Computed properties of LaSc2InN4 (P4/mmm)

This crystal was built from YSc2InN4 (P4/mmm; itself made from ScN by substitution) by replacing Y by La.

Method
The geometry is from r2SCAN (VASP, 520 eV cutoff) under symmetry constraints. Single-point runs followed with all-electron LDA (VWN) (FLEUR). Values from PBEsol (VASP) and the machine-learned potential PET-MAD-S 1.6 follow a separate relaxation.

Computing times, on virtual CPUs of a shared AMD EPYC server
Method | k-points | One run
r2SCAN (VASP) | 8×8×8 | not given
r2SCAN (GPAW) | 8×8×8 | 67 min on 8 CPUs
PBEsol (VASP) | 8×8×8 | not given
LDA (VWN) (FLEUR) | 8×8×8 | not given
HSE06 (VASP) | 8×8×8 | not given
PET-MAD-S 1.6 | n/a | under 1 s on 1 CPU
One run is the wall time to compute the 8-atom cell from scratch, at fixed geometry with those k-points, plus any analysis of its bands, orbitals and charges, which differs between methods. HSE06 (VASP) takes its exact exchange from every second k-point along each axis.

A machine-learned potential finds that this structure, once disturbed, distorts and gains at least 87 meV per atom. The density of states is a broadened average over interpolated bands, and can be 20% or more from the value at the Fermi level itself.

Structure
Tetragonal, P4/mmm (No. 123), with a = 4.787 Å, c = 4.846 Å
N 2e (0, 1/2, 1/2), 1a (0, 0, 0), 1c (1/2, 1/2, 0)
Sc 2f (0, 1/2, 0)
La 1b (0, 0, 1/2)
In 1d (1/2, 1/2, 1/2)

Stability
At 0 K, PET-MAD-S 1.6 finds it unstable, with imaginary vibration at the zone centre (down to 237i cm⁻¹).

Properties
Property | Method and value
Formation energy (eV/atom) | r2SCAN gives −1.215, PBEsol gives −1.099, PET-MAD-S 1.6 gives −1.250
Volume per atom (Å³) | r2SCAN gives 13.88, PBEsol gives 13.58, PET-MAD-S 1.6 gives 13.71
Bulk modulus (GPa) | PET-MAD-S 1.6 gives 164
Density of states at E_F (states/eV per atom) | r2SCAN gives 0.11, PBEsol gives 0.17, LDA (VWN) gives 0.17

It has no band gap in r2SCAN. It has none in HSE06 either. mTASK in the program VASP has no result, as it failed a test of convergence.